BeHgZn2Te4 (R3m)

BeHgZn2Te4 was modelled from BeHgZn2S4 (R3m; itself made from BeZn3S4 by substitution) by replacing S by Te.

The geometry is from PBEsol (VASP, 450 eV cutoff) under symmetry constraints. Single-point runs followed with the hybrid HSE06 (VASP). Values from the machine-learned potential PET-OMAD-S follow a separate relaxation.

Computing times, on virtual CPUs of a shared Intel Xeon server
Method | k-points | One run
PBEsol (VASP) | 7×7×7 | 3.7 min on 1 CPU
r2SCAN (VASP) | 7×7×7 | 3.7 min on 4 CPUs
CAM-B3LYP (VASP) | 4×4×4 | 6 min on 16 CPUs
HSE06 (VASP) | 4×4×4 | 6.3 min on 16 CPUs
PET-OMAD-S | n/a | under 1 s on 1 CPU
One run is the wall time to compute the 8-atom cell from scratch, at fixed geometry with those k-points, plus any analysis of its bands, orbitals and charges, which differs between methods. Semilocal runs correct the energies, forces and stresses of HSE06 (VASP) for a coarse k-mesh, and a single run's time leaves them out.

Spin-orbit coupling is left out of the properties listed below, though the crystal holds Hg and Te. The HSE06 k-mesh is coarse, which can put its gap about 0.05 eV off.

data_BeHgZn2Te4
_symmetry_space_group_name_H-M 'R3m'
_symmetry_Int_Tables_number 160
_cell_length_a 4.283
_cell_length_b 4.283
_cell_length_c 42.347
_cell_angle_alpha 90
_cell_angle_beta 90
_cell_angle_gamma 120
loop_
_atom_site_label
_atom_site_fract_x
_atom_site_fract_y
_atom_site_fract_z
Be1 0 0 0.7474
Te1 0 0 0.9404
Te2 0 0 0.1913
Te3 0 0 0.4301
Te4 0 0 0.6901
Zn1 0 0 0.0022
Zn2 0 0 0.2529
Hg1 0 0 0.4956

Property | Method and value
Band gap (eV) | PBEsol gives 0.54, HSE06 gives 1.49
Formation energy (eV/atom) | PBEsol gives −0.275, PET-OMAD-S gives −0.281
Volume per atom (Å³) | PBEsol gives 28.03, PET-OMAD-S gives 28.02
Bulk modulus (GPa) | PBEsol gives 49, PET-OMAD-S gives 48

In PBEsol the gap is direct; the valence edge is mainly Te p; the conduction edge is mainly Te s, Zn s and Hg s. CAM-B3LYP typically makes a semiconductor's gap 2.5 eV too wide. The hybrid CAM-B3LYP in the program VASP disagrees on the band gap, giving 4.34 eV. BEEF-vdW in the program VASP disagrees on the volume per atom, giving 30.14 Å³.

At 0 K, PBEsol finds no imaginary vibration at the zone centre, though PET-OMAD-S finds a vibration that is very soft or unstable.